Crystal record: Li3NbS3Se (R3m)

Li3NbS3Se was built from Cu3NbS3Se (R3m) by replacing Cu by Li.

HSE06: hybrid DFT (VASP), gave the structure
r2SCAN: meta-GGA DFT (VASP), relaxed for itself
PET-OMat-S: machine-learned potential, relaxed for itself
LAK: meta-GGA DFT (VASP), at the HSE06 geometry

Computing times, on virtual CPUs of a shared AMD EPYC server
Method | k-points | One run
HSE06 (VASP) | 3×3×3 | not given
r2SCAN (VASP) | 5×5×5 | not given
TASK (GPAW) | 5×5×5 | 97 s on 2 CPUs
LAK (VASP) | 5×5×5 | not given
DD-PBE0 (VASP) | 3×3×3 | not given
HSE06+BSE (VASP) | 5×5×5 | not given
PET-OMat-S | n/a | under 1 s on 1 CPU
PBEsol+DMFT (w2dynamics) | 6×6×6 | not given
One run is the wall time to compute the 8-atom cell from scratch, at fixed geometry with those k-points, plus any analysis of its bands, orbitals and charges, which differs between methods. One run of DD-PBE0 (VASP) leaves out the run for its permittivity. Semilocal runs correct the energies, forces and stresses of HSE06 (VASP) for a coarse k-mesh, and a single run's time leaves them out. The time of a method with +BSE in its name includes its semilocal bands and screening, but not the run whose gap it borrows. DMFT's k-points and times are for primitive cells, which can have fewer atoms, and one run covers its bands and all the iterations of its loop.

The formation energy's elemental references include the S8 molecule. The HSE06 k-mesh is coarse, which can put its gap about 0.05 eV off.

The crystal is trigonal (R3m). Its primitive cell in extended XYZ format, in Å:
8
Lattice="4.3906 2.5349 3.4448 -4.3906 2.5349 3.4448 0 -5.0698 3.4448" pbc="T T T"
S 2.551 -1.473 7.882
S 0 2.946 7.882
S -2.551 -1.473 7.882
Li -2.227 1.286 3.456
Li 0 -2.572 3.456
Li 2.227 1.286 3.456
Se 0 0 4.151
Nb 0 0 1.761

At 0 K, PET-OMat-S finds no imaginary vibration in a supercell of 64 atoms.

Property | Method and value
Band gap (eV) | HSE06 gives 3.66, r2SCAN gives 2.96, LAK gives 3.14
Formation energy (eV/atom) | HSE06 gives −1.236, r2SCAN gives −1.296, PET-OMat-S gives −1.122
Volume per atom (Å³) | HSE06 gives 28.75, r2SCAN gives 28.26, PET-OMat-S gives 29.04
Bulk modulus (GPa) | PET-OMat-S gives 11
Harmonic-mean electron mass (m_e) | r2SCAN gives 1.824

In HSE06 the gap is indirect; the conduction edge is mainly Nb d. The hybrid DD-PBE0 in the program VASP disagrees on the band gap, giving 4.86 eV. Dynamical mean-field theory (PBEsol+DMFT in w2dynamics; U = 3 eV and J = 0.48 eV on Nb d; a static U of 3 eV on S p and 3 eV on Se p) describes the paramagnet at 600 K. Such results depend on U and J, and a gap is typically 0.6 eV off. The paramagnet is an insulator, whose states are 1% Nb d just below the gap and 61% just above. It has a gap of about 2.9 eV and no large unscreened d moment. Excitons were added by the Bethe-Salpeter equation (HSE06+BSE, in VASP), on r2SCAN bands moved rigidly to the gap of HSE06. In tests, such excitons' binding energies lay 10 to 90% above those of published calculations. The ions are held still. In a polar crystal their screening weakens the real binding, at times severalfold if it is well under 1 eV. HSE06's gap is often 1 to 3 eV too narrow in a wide-gap crystal, and about 1 eV in a thin film, which puts the excitons too low by as much, and an index up to 15% too high. In HSE06+BSE, the lowest direct exciton's binding energy is 2.06 eV and the lowest bright exciton's energy is 2.29 eV. The binding energy counts from the smallest direct gap, and that exciton is dark or weak.